Relaxed structures: MgCd2Zn3O6

Biaxial strain was applied to MgCd2Zn3O6 in the (100) plane. Positive strain is tensile. Indices refer to the conventional cell of the ordered crystal (Cm). The atoms and the rest of the lattice relaxed, so that the only stress is the imposed one.

MgCd2Zn3O6 (Cm), relaxed in r2SCAN (VASP):
{"group": "Cm", "cell": {"a": 12.364, "b": 3.342, "c": 7.933, "beta": 104.13}, "sites": [["Cd", "2a", 0.3876, 0, 0.2836], ["Cd", "2a", 0.4473, 0, 0.8855], ["Mg", "2a", 0.2703, 0.5, 0.5573], ["O", "2a", 0.0024, 0, 0.3563], ["O", "2a", 0.1057, 0.5, 0.086], ["O", "2a", 0.1497, 0.5, 0.6861], ["O", "2a", 0.2536, 0, 0.4218], ["O", "2a", 0.3025, 0, 0.0036], ["O", "2a", 0.4245, 0.5, 0.7022], ["Zn", "2a", 0.0602, 0, 0.6106], ["Zn", "2a", 0.1194, 0, 0.2276], ["Zn", "2a", 0.216, 0.5, 0.9398]]}

MgCd2Zn3O6 (Cm), relaxed in PBEsol (VASP):
{"group": "Cm", "cell": {"a": 12.353, "b": 3.338, "c": 7.922, "beta": 104.27}, "sites": [["Cd", "2a", 0.3873, 0, 0.2832], ["Cd", "2a", 0.4471, 0, 0.8859], ["Mg", "2a", 0.2706, 0.5, 0.5572], ["O", "2a", 0.0019, 0, 0.3562], ["O", "2a", 0.1056, 0.5, 0.0858], ["O", "2a", 0.1498, 0.5, 0.6864], ["O", "2a", 0.2536, 0, 0.4204], ["O", "2a", 0.3028, 0, 0.0035], ["O", "2a", 0.4255, 0.5, 0.7035], ["Zn", "2a", 0.0605, 0, 0.6109], ["Zn", "2a", 0.1186, 0, 0.2272], ["Zn", "2a", 0.2161, 0.5, 0.9405]]}

MgCd2Zn3O6 (Cm), +1.2% biaxial strain in the (100) plane, relaxed in r2SCAN (VASP):
{"group": "Cm", "cell": {"a": 12.206, "b": 3.382, "c": 8.028, "beta": 104.61}, "sites": [["Cd", "2a", 0.3873, 0, 0.2817], ["Cd", "2a", 0.4463, 0, 0.883], ["Mg", "2a", 0.2705, 0.5, 0.5555], ["O", "2a", 0.0018, 0, 0.3574], ["O", "2a", 0.1059, 0.5, 0.0885], ["O", "2a", 0.1505, 0.5, 0.6865], ["O", "2a", 0.2541, 0, 0.4232], ["O", "2a", 0.3016, 0, 0.0034], ["O", "2a", 0.426, 0.5, 0.7048], ["Zn", "2a", 0.0613, 0, 0.6101], ["Zn", "2a", 0.1185, 0, 0.2268], ["Zn", "2a", 0.2156, 0.5, 0.9398]]}

MgCd2Zn3O6 (Cm), +1.2% biaxial strain in the (100) plane, relaxed in PBEsol (VASP):
{"group": "Cm", "cell": {"a": 12.193, "b": 3.378, "c": 8.017, "beta": 104.74}, "sites": [["Cd", "2a", 0.3873, 0, 0.2813], ["Cd", "2a", 0.4461, 0, 0.8836], ["Mg", "2a", 0.2707, 0.5, 0.5552], ["O", "2a", 0.0015, 0, 0.3574], ["O", "2a", 0.1058, 0.5, 0.0882], ["O", "2a", 0.1502, 0.5, 0.6865], ["O", "2a", 0.2544, 0, 0.4218], ["O", "2a", 0.3018, 0, 0.0034], ["O", "2a", 0.4267, 0.5, 0.7063], ["Zn", "2a", 0.0612, 0, 0.6107], ["Zn", "2a", 0.1181, 0, 0.2264], ["Zn", "2a", 0.2155, 0.5, 0.94]]}

MgCd2Zn3O6 (Cm), +2.4% biaxial strain in the (100) plane, relaxed in r2SCAN (VASP):
{"group": "Cm", "cell": {"a": 12.057, "b": 3.422, "c": 8.123, "beta": 105.14}, "sites": [["Cd", "2a", 0.3871, 0, 0.2797], ["Cd", "2a", 0.4454, 0, 0.8806], ["Mg", "2a", 0.2707, 0.5, 0.5539], ["O", "2a", 0.0012, 0, 0.3582], ["O", "2a", 0.1063, 0.5, 0.0909], ["O", "2a", 0.151, 0.5, 0.6865], ["O", "2a", 0.2549, 0, 0.4246], ["O", "2a", 0.3007, 0, 0.0028], ["O", "2a", 0.4273, 0.5, 0.7074], ["Zn", "2a", 0.0619, 0, 0.6098], ["Zn", "2a", 0.1179, 0, 0.2265], ["Zn", "2a", 0.2151, 0.5, 0.9396]]}

MgCd2Zn3O6 (Cm), +2.4% biaxial strain in the (100) plane, relaxed in PBEsol (VASP):
{"group": "Cm", "cell": {"a": 12.038, "b": 3.418, "c": 8.112, "beta": 105.28}, "sites": [["Cd", "2a", 0.3872, 0, 0.2793], ["Cd", "2a", 0.4449, 0, 0.8814], ["Mg", "2a", 0.271, 0.5, 0.5535], ["O", "2a", 0.0011, 0, 0.3583], ["O", "2a", 0.106, 0.5, 0.0906], ["O", "2a", 0.1509, 0.5, 0.6864], ["O", "2a", 0.2554, 0, 0.4232], ["O", "2a", 0.3005, 0, 0.0028], ["O", "2a", 0.4281, 0.5, 0.7092], ["Zn", "2a", 0.062, 0, 0.6105], ["Zn", "2a", 0.1177, 0, 0.226], ["Zn", "2a", 0.2146, 0.5, 0.9394]]}

MgCd2Zn3O6 (Cm), +3.6% biaxial strain in the (100) plane, relaxed in r2SCAN (VASP):
{"group": "Cm", "cell": {"a": 11.909, "b": 3.462, "c": 8.219, "beta": 105.79}, "sites": [["Cd", "2a", 0.3867, 0, 0.2781], ["Cd", "2a", 0.4441, 0, 0.8788], ["Mg", "2a", 0.2711, 0.5, 0.5526], ["O", "2a", 0.0005, 0, 0.3588], ["O", "2a", 0.1068, 0.5, 0.0932], ["O", "2a", 0.1517, 0.5, 0.6861], ["O", "2a", 0.256, 0, 0.4262], ["O", "2a", 0.2993, 0, 0.002], ["O", "2a", 0.4291, 0.5, 0.7105], ["Zn", "2a", 0.0627, 0, 0.6097], ["Zn", "2a", 0.1172, 0, 0.2261], ["Zn", "2a", 0.2142, 0.5, 0.9387]]}

MgCd2Zn3O6 (Cm), +3.6% biaxial strain in the (100) plane, relaxed in PBEsol (VASP):
{"group": "Cm", "cell": {"a": 11.887, "b": 3.458, "c": 8.207, "beta": 105.89}, "sites": [["Cd", "2a", 0.387, 0, 0.2774], ["Cd", "2a", 0.4436, 0, 0.8792], ["Mg", "2a", 0.2713, 0.5, 0.5519], ["O", "2a", 0.0005, 0, 0.359], ["O", "2a", 0.1063, 0.5, 0.093], ["O", "2a", 0.1515, 0.5, 0.6862], ["O", "2a", 0.2565, 0, 0.4248], ["O", "2a", 0.2993, 0, 0.0021], ["O", "2a", 0.4297, 0.5, 0.7121], ["Zn", "2a", 0.0628, 0, 0.6104], ["Zn", "2a", 0.1171, 0, 0.2257], ["Zn", "2a", 0.2137, 0.5, 0.939]]}

MgCd2Zn3O6 (Cm), +3.6% biaxial strain in the (100) plane, other dimensions held, relaxed in r2SCAN (VASP):
{"group": "Cm", "cell": {"a": 12.392, "b": 3.462, "c": 8.219, "beta": 104.63}, "sites": [["Cd", "2a", 0.388, 0, 0.2794], ["Cd", "2a", 0.4462, 0, 0.8821], ["Mg", "2a", 0.2712, 0.5, 0.5553], ["O", "2a", 0.0011, 0, 0.3578], ["O", "2a", 0.1057, 0.5, 0.0893], ["O", "2a", 0.1502, 0.5, 0.686], ["O", "2a", 0.2552, 0, 0.4225], ["O", "2a", 0.3013, 0, 0.0027], ["O", "2a", 0.4264, 0.5, 0.7072], ["Zn", "2a", 0.0602, 0, 0.6092], ["Zn", "2a", 0.119, 0, 0.2295], ["Zn", "2a", 0.215, 0.5, 0.9396]]}

MgCd2Zn3O6 (Cm), +3.6% biaxial strain in the (100) plane, other dimensions held, relaxed in PBEsol (VASP):
{"group": "Cm", "cell": {"a": 12.381, "b": 3.458, "c": 8.207, "beta": 104.76}, "sites": [["Cd", "2a", 0.3882, 0, 0.2797], ["Cd", "2a", 0.4457, 0, 0.8824], ["Mg", "2a", 0.2712, 0.5, 0.5543], ["O", "2a", 0.0011, 0, 0.3583], ["O", "2a", 0.1053, 0.5, 0.0884], ["O", "2a", 0.1503, 0.5, 0.6865], ["O", "2a", 0.2551, 0, 0.4204], ["O", "2a", 0.3015, 0, 0.0032], ["O", "2a", 0.4271, 0.5, 0.7085], ["Zn", "2a", 0.0606, 0, 0.6108], ["Zn", "2a", 0.1182, 0, 0.2279], ["Zn", "2a", 0.2151, 0.5, 0.9402]]}
